Relaxed structures: InAlAsSb

In InAlAsSb, every As atom was replaced by N or P. Each began in the structure of InAlAsSb, and the atoms and the lattice relaxed within its symmetry.

InAlPSb (R3m), relaxed in PBE (VASP):
{"group": "R3m", "cell": {"a": 3.805, "c": 21.651}, "sites": [["Al", "3a", 0, 0, 0.0169], ["In", "3a", 0, 0, 0.4881], ["P", "3a", 0, 0, 0.7364], ["Sb", "3a", 0, 0, 0.2585]]}

InAlPSb (R3m), held on the lattice of InAlAsSb, relaxed in PBE (VASP):
{"group": "R3m", "cell": {"a": 3.934, "c": 21.378}, "sites": [["Al", "3a", 0, 0, 0.017], ["In", "3a", 0, 0, 0.4889], ["P", "3a", 0, 0, 0.7358], ["Sb", "3a", 0, 0, 0.2583]]}
